Relaxed structures: Ti2NiZn5

One point defect at a time was put into Ti2NiZn5: Ni-on-Ti antisite; Ti-on-Zn antisite (next to 4 Ni and 8 Zn). The perfect cell has 32 atoms. Its lattice was held, and the atoms relaxed.

Ti2NiZn5 (I4/mmm), relaxed in r2SCAN:
{"group": "I4/mmm", "cell": {"a": 3.862, "c": 14.861}, "sites": [["Ni", "2a", 0, 0, 0], ["Ti", "4e", 0, 0, 0.2433], ["Zn", "2b", 0, 0, 0.5], ["Zn", "8g", 0, 0.5, 0.1151]]}

Ti2NiZn5 (I4/mmm), relaxed in r2SCAN+rVV10:
{"group": "I4/mmm", "cell": {"a": 3.85, "c": 14.786}, "sites": [["Ni", "2a", 0, 0, 0], ["Ti", "4e", 0, 0, 0.2434], ["Zn", "2b", 0, 0, 0.5], ["Zn", "8g", 0, 0.5, 0.115]]}

A neutral Ni-on-Ti antisite in Ti2NiZn5 (I4/mmm), 32-atom cell, spin-polarized, relaxed in r2SCAN:
32
Lattice="-7.7248 0 0 0 7.7248 0 1.9312 1.9312 -7.4307" pbc="T T T"
Zn -0.007 3.872 -7.412
Zn -3.853 7.717 -7.412
Zn -0.008 7.717 -7.372
Zn -3.861 1.94 -5.726
Zn 0 1.94 -5.708
Zn -5.784 3.864 -5.726
Zn -1.939 3.928 -5.708
Zn -3.797 5.785 -5.708
Zn -0.075 5.789 -5.69
Zn -5.785 7.725 -5.708
Zn -1.936 7.65 -5.69
Ti -5.793 1.932 -3.767
Ti -1.933 1.932 -3.814
Ti -5.793 5.792 -3.814
Ti -0.031 3.893 -3.658
Ni -1.932 5.793 -3.722
Ti -3.832 7.693 -3.658
Ti -0.029 7.695 -3.659
Ti -3.832 3.893 -3.636
Zn -3.85 1.916 -1.738
Zn -0.012 1.931 -1.712
Zn -5.809 3.875 -1.738
Zn -1.922 3.893 -1.724
Zn -3.831 5.803 -1.724
Zn -0.026 5.797 -1.7
Zn -5.794 7.713 -1.712
Zn -1.928 7.698 -1.7
Ni -3.862 3.862 -0.103
Zn -5.782 1.943 -0.012
Ni -0.008 3.87 -0.001
Ni -3.855 7.717 -0.001
Ni -0.006 7.719 -0.008

A neutral Ni-on-Ti antisite in Ti2NiZn5 (I4/mmm), 32-atom cell, spin-polarized, relaxed in PBEsol:
32
Lattice="-7.6518 0 0 0 7.6518 0 1.913 1.913 -7.4405" pbc="T T T"
Zn -0.007 3.833 -7.428
Zn -3.819 7.645 -7.428
Zn -0.005 7.647 -7.378
Zn -3.821 1.919 -5.715
Zn -0.004 1.921 -5.696
Zn -5.733 3.831 -5.715
Zn -1.92 3.889 -5.697
Zn -3.763 5.732 -5.697
Zn -0.07 5.735 -5.683
Zn -5.731 7.647 -5.696
Zn -1.917 7.582 -5.683
Ti -5.738 1.914 -3.794
Ti -1.914 1.912 -3.801
Ti -5.74 5.738 -3.801
Ti -3.79 3.862 -3.65
Ti -0.039 3.865 -3.664
Ni -1.905 5.747 -3.717
Ti -3.787 7.612 -3.664
Ti -0.037 7.615 -3.67
Zn -3.822 1.901 -1.763
Zn -5.751 3.83 -1.763
Zn -0.005 1.912 -1.735
Zn -1.908 3.858 -1.742
Zn -3.794 5.744 -1.742
Zn -0.026 5.743 -1.717
Zn -5.74 7.647 -1.735
Zn -1.909 7.625 -1.717
Ni -3.829 3.822 -0.102
Zn -5.731 1.921 -0.002
Ni -0.005 3.831 -0.005
Ni -3.821 7.647 -0.005
Ni -0.002 7.649 -0.001

A neutral Ni-on-Ti antisite in Ti2NiZn5 (I4/mmm), 32-atom cell, spin-polarized, relaxed in r2SCAN+rVV10:
32
Lattice="-7.6994 0 0 0 7.6994 0 1.9249 1.9249 -7.393" pbc="T T T"
Zn -0.007 3.859 -7.376
Zn -3.84 7.692 -7.376
Zn -0.008 7.692 -7.334
Zn -3.848 1.934 -5.699
Zn 0.001 1.934 -5.681
Zn -5.766 3.851 -5.699
Zn -1.933 3.915 -5.681
Zn -3.784 5.767 -5.681
Zn -0.075 5.769 -5.662
Zn -1.93 7.625 -5.662
Zn -5.766 7.7 -5.681
Ti -1.926 1.926 -3.794
Ti -5.774 5.774 -3.794
Ti -5.774 1.926 -3.748
Ni -1.926 5.773 -3.704
Ti -3.819 3.88 -3.619
Ti -0.031 3.881 -3.639
Ti -3.819 7.668 -3.639
Ti -0.03 7.67 -3.641
Zn -3.837 1.909 -1.727
Zn -0.011 1.925 -1.701
Zn -5.79 3.862 -1.727
Zn -1.916 3.882 -1.714
Zn -3.818 5.784 -1.714
Zn -0.027 5.778 -1.691
Zn -5.775 7.688 -1.701
Zn -1.922 7.672 -1.691
Ni -3.849 3.85 -0.101
Zn -5.763 1.936 -0.012
Ni -0.008 3.857 0.001
Ni -3.842 7.692 0.001
Ni -0.005 7.694 -0.008

A neutral Ti-on-Zn antisite (next to 4 Ni and 8 Zn) in Ti2NiZn5 (I4/mmm), 32-atom cell, relaxed in r2SCAN:
{"group": "C2/m", "cell": {"a": 10.924, "b": 10.924, "c": 7.917, "beta": 110.18}, "sites": [["Ni", "4g", 0, 0.2459, 0], ["Ni", "4i", 0.2462, 0, 0.0013], ["Ti", "2a", 0, 0, 0], ["Ti", "4i", 0.1271, 0, 0.5076], ["Ti", "4i", 0.1278, 0.5, 0.5114], ["Ti", "8j", 0.1217, 0.25, 0.4871], ["Zn", "2b", 0, 0.5, 0], ["Zn", "4e", 0.25, 0.25, 0], ["Zn", "8j", 0.0675, 0.375, 0.7701], ["Zn", "8j", 0.069, 0.1269, 0.7642], ["Zn", "8j", 0.183, 0.3756, 0.2302], ["Zn", "8j", 0.1865, 0.1276, 0.2356]]}

A neutral Ti-on-Zn antisite (next to 4 Ni and 8 Zn) in Ti2NiZn5 (I4/mmm), 32-atom cell, relaxed in PBEsol:
{"group": "C2/m", "cell": {"a": 10.821, "b": 10.821, "c": 7.917, "beta": 109.98}, "sites": [["Ni", "4g", 0, 0.2463, 0], ["Ni", "4i", 0.2464, 0, 0.0012], ["Ti", "2a", 0, 0, 0], ["Ti", "4i", 0.1271, 0, 0.5072], ["Ti", "4i", 0.1276, 0.5, 0.5113], ["Ti", "8j", 0.122, 0.2502, 0.4883], ["Zn", "2b", 0, 0.5, 0], ["Zn", "4e", 0.25, 0.25, 0], ["Zn", "8j", 0.0671, 0.375, 0.7687], ["Zn", "8j", 0.0683, 0.1266, 0.7631], ["Zn", "8j", 0.1834, 0.3755, 0.2318], ["Zn", "8j", 0.1862, 0.1273, 0.2365]]}

A neutral Ti-on-Zn antisite (next to 4 Ni and 8 Zn) in Ti2NiZn5 (I4/mmm), 32-atom cell, relaxed in r2SCAN+rVV10:
{"group": "C2/m", "cell": {"a": 10.889, "b": 10.889, "c": 7.878, "beta": 110.21}, "sites": [["Ni", "4g", 0, 0.2461, 0], ["Ni", "4i", 0.2464, 0, 0.0012], ["Ti", "2a", 0, 0, 0], ["Ti", "4i", 0.127, 0, 0.5074], ["Ti", "4i", 0.1278, 0.5, 0.5111], ["Ti", "8j", 0.1217, 0.25, 0.4871], ["Zn", "2b", 0, 0.5, 0], ["Zn", "4e", 0.25, 0.25, 0], ["Zn", "8j", 0.0676, 0.3751, 0.7704], ["Zn", "8j", 0.0692, 0.127, 0.7644], ["Zn", "8j", 0.1829, 0.3756, 0.2299], ["Zn", "8j", 0.1865, 0.1276, 0.2353]]}
